Relaxed structures: LaYAl2O6

In LaYAl2O6, every Al atom was replaced by Sc or Ga. Each began in the structure of LaYAl2O6, and the atoms and the lattice relaxed within its symmetry.

LaYAl2O6 (P4/mmm), unstable to distortion according to a learned potential, relaxed in PBEsol (Quantum ESPRESSO):
{"group": "P4/mmm", "cell": {"a": 5.275, "c": 3.721}, "sites": [["Al", "2f", 0, 0.5, 0], ["La", "1d", 0.5, 0.5, 0.5], ["O", "2e", 0, 0.5, 0.5], ["O", "4j", 0.2452, 0.2452, 0], ["Y", "1b", 0, 0, 0.5]]}

LaYSc2O6 (P4/mmm), unstable to distortion according to a learned potential, relaxed in PBEsol (Quantum ESPRESSO):
{"group": "P4/mmm", "cell": {"a": 5.651, "c": 3.994}, "sites": [["La", "1d", 0.5, 0.5, 0.5], ["O", "2e", 0, 0.5, 0.5], ["O", "4j", 0.2469, 0.2469, 0], ["Sc", "2f", 0, 0.5, 0], ["Y", "1b", 0, 0, 0.5]]}

LaYGa2O6 (P4/mmm), unstable to distortion according to a learned potential, relaxed in PBEsol (Quantum ESPRESSO):
{"group": "P4/mmm", "cell": {"a": 5.42, "c": 3.824}, "sites": [["Ga", "2f", 0, 0.5, 0], ["La", "1d", 0.5, 0.5, 0.5], ["O", "2e", 0, 0.5, 0.5], ["O", "4j", 0.2447, 0.2447, 0], ["Y", "1b", 0, 0, 0.5]]}

LaYGa2O6 (P4/mmm), held on the lattice of LaYAl2O6, relaxed in PBEsol (Quantum ESPRESSO):
{"group": "P4/mmm", "cell": {"a": 5.275, "c": 3.72}, "sites": [["Ga", "2f", 0, 0.5, 0], ["La", "1d", 0.5, 0.5, 0.5], ["O", "2e", 0, 0.5, 0.5], ["O", "4j", 0.2439, 0.2439, 0], ["Y", "1b", 0, 0, 0.5]]}
